Hf3NiSi4 (Pm)

Hf3NiSi4 was built from Ti3NiSi4 (Pm; itself made from TiSi by substitution) by replacing Ti by Hf.

How was it computed?
Structure relaxed by PBEsol in the program VASP. Relaxed separately: the machine-learned potential MACE-MPA-0.

Computing times, on virtual CPUs of a shared server
Method | k-points | One run
PBEsol (VASP) | 8×9×6 | not given
r2SCAN (Quantum ESPRESSO) | 8×9×6 | 17 min on 16 CPUs
MACE-MPA-0 | n/a | under 1 s on 1 CPU
One run is the wall time to compute the 8-atom cell from scratch, at fixed geometry with those k-points, plus any analysis of its bands, orbitals and charges, which differs between methods.

The density of states is a broadened average over interpolated bands, and can be 20% or more from the value at the Fermi level itself. The properties listed below are for a state with no moment on Ni.

Where are the atoms?
The crystal is monoclinic (Pm). Its primitive cell in extended XYZ format, in Å:
8
Lattice="0 1.1048 4.9585 3.7723 0 0 0 6.7055 -0.2073" pbc="T T T"
Si 1.886 4.522 3.777
Si 0 3.254 0.3
Si 0 6.704 1.916
Si 1.886 7.353 3.34
Hf 1.886 4.884 1.205
Hf 0 2.657 2.965
Hf 1.886 1.347 0.706
Ni 0 7.226 4.588

What is known of its stability?
At 0 K, MACE-MPA-0 finds no imaginary vibration in a supercell of 64 atoms.

What does the calculation predict?
Property | Method and value
Formation energy (eV/atom) | PBEsol gives −0.637, MACE-MPA-0 gives −0.589
Volume per atom (Å³) | PBEsol gives 15.79, MACE-MPA-0 gives 16.09
Bulk modulus (GPa) | MACE-MPA-0 gives 145
Density of states at E_F (states/eV per atom) | PBEsol gives 0.46

It has no band gap in PBEsol, and the states at the Fermi level are mainly Hf d and Ni d.